Relaxed structures: SiO2

In SiO2, one Si atom in 8 was replaced by Al, Ag or Bi. All runs used one cell of 24 atoms, in which the atoms and the lattice relaxed.

Al substituting for Si in SiO2 (P42/mnm), 1 in 8, relaxed in r2SCAN (VASP):
{"group": "Immm", "cell": {"a": 5.921, "b": 5.974, "c": 10.763}, "sites": [["Al", "2d", 0, 0.5, 0], ["O", "4g", 0, 0.1896, 0], ["O", "4h", 0, 0.1932, 0.5], ["O", "8l", 0, 0.1948, 0.2478], ["O", "8m", 0.1929, 0.5, 0.3756], ["O", "8m", 0.2015, 0.5, 0.1316], ["Si", "2b", 0, 0.5, 0.5], ["Si", "4i", 0, 0, 0.1227], ["Si", "4i", 0, 0, 0.3729], ["Si", "4j", 0, 0.5, 0.2491]]}

Bi substituting for Si in SiO2 (P42/mnm), 1 in 8, spin-polarized, relaxed in r2SCAN (VASP):
{"group": "Immm", "cell": {"a": 6.03, "b": 6.216, "c": 11.119}, "sites": [["Bi", "2d", 0, 0.5, 0], ["O", "4g", 0, 0.1673, 0], ["O", "4h", 0, 0.1851, 0.5], ["O", "8l", 0, 0.1931, 0.245], ["O", "8m", 0.1893, 0.5, 0.3791], ["O", "8m", 0.2115, 0.5, 0.1516], ["Si", "2b", 0, 0.5, 0.5], ["Si", "4i", 0, 0, 0.1274], ["Si", "4i", 0, 0, 0.3677], ["Si", "4j", 0, 0.5, 0.259]]}

Bi substituting for Si in SiO2 (P42/mnm), 1 in 8, spin-polarized, relaxed in PBE (VASP):
{"group": "Immm", "cell": {"a": 6.111, "b": 6.302, "c": 11.194}, "sites": [["Bi", "2d", 0, 0.5, 0], ["O", "4g", 0, 0.1669, 0], ["O", "4h", 0, 0.1838, 0.5], ["O", "8l", 0, 0.1915, 0.245], ["O", "8m", 0.1881, 0.5, 0.3792], ["O", "8m", 0.2106, 0.5, 0.1518], ["Si", "2b", 0, 0.5, 0.5], ["Si", "4i", 0, 0, 0.1274], ["Si", "4i", 0, 0, 0.3678], ["Si", "4j", 0, 0.5, 0.2592]]}
